Crystal record: Cs2Ni4Se3S (Amm2)

This crystal was modelled from CsCo2Se2 (I4/mmm) by replacing 25% of the Se by S in an ordered pattern, then replacing Co by Ni.

PBEsol: plane-wave DFT (our DFT code), gave the structure
SevenNet-l3i5: machine-learned potential, relaxed for itself
r2SCAN: meta-GGA DFT (our DFT code), relaxed for itself

Computing times, on virtual CPUs of a shared AMD EPYC server
Method | k-points | One run
PBEsol (our DFT code) | 6×6×6 | 85 s on 1 CPU
r2SCAN (our DFT code) | 6×6×6 | 95 s on 1 CPU
HSE06 (our DFT code) | 6×6×6 | 4.1 min on 12 CPUs
SevenNet-l3i5 | n/a | under 1 s on 1 CPU
PBEsol+DMFT (w2dynamics) | 6×6×6 | not given
One run is the wall time to compute the 10-atom cell from scratch, at fixed geometry with those k-points, plus any analysis of its bands, orbitals and charges, which differs between methods. DMFT's k-points and times are for primitive cells, which can have fewer atoms, and one run covers its bands and all the iterations of its loop.

The properties listed below are for a state with no moment on Ni. The formation energy's elemental references include the S8 molecule. The density of states is a broadened average over interpolated bands, and can be 20% or more from the value at the Fermi level itself.

The crystal is orthorhombic (Amm2). Its primitive cell in POSCAR format:
Cs2Ni4Se3S
1.0
-3.917 3.917 0
-3.9118 -3.9118 0
-1.9559 -1.9559 6.879
Ni S Se Cs
4 1 3 2
Direct
0.7593 0.9887 0.5058
0.2407 0.5056 0.5058
0.7593 0.5056 0.5058
0.2407 0.9887 0.5058
0 0.6648 0.6703
0.5 0.1588 0.6825
0.5 0.8403 0.3194
0 0.3413 0.3174
0 0.0031 0.9938
0.5 0.5033 0.9935

Property | Method and value
Formation energy (eV/atom) | PBEsol gives −0.580, SevenNet-l3i5 gives −0.581, r2SCAN gives −0.637
Volume per atom (Å³) | PBEsol gives 21.08, SevenNet-l3i5 gives 23.46, r2SCAN gives 22.30
Bulk modulus (GPa) | PBEsol gives 39, SevenNet-l3i5 gives 35, r2SCAN gives 41
Density of states at E_F (states/eV per atom) | PBEsol gives 1.17, r2SCAN gives 0.99

It has no band gap in PBEsol, and the states at the Fermi level are mainly Ni d. GAM in the program VASP disagrees on the formation energy, giving −0.324 eV/atom. The hybrid HSE06 in the program VASP has no result, as it failed a test of convergence. Dynamical mean-field theory (PBEsol+DMFT in w2dynamics; U = 8.5 eV and J = 0.93 eV on Ni d; a static U of 3 eV on S p and 3 eV on Se p) describes the paramagnet at 600 K. Such results depend on U and J, and some true Mott insulators stay metals. The paramagnet is a Fermi liquid. It has a mass enhancement of 1.7 and no large unscreened d moment.

At 0 K, PBEsol finds no imaginary vibration at the zone centre.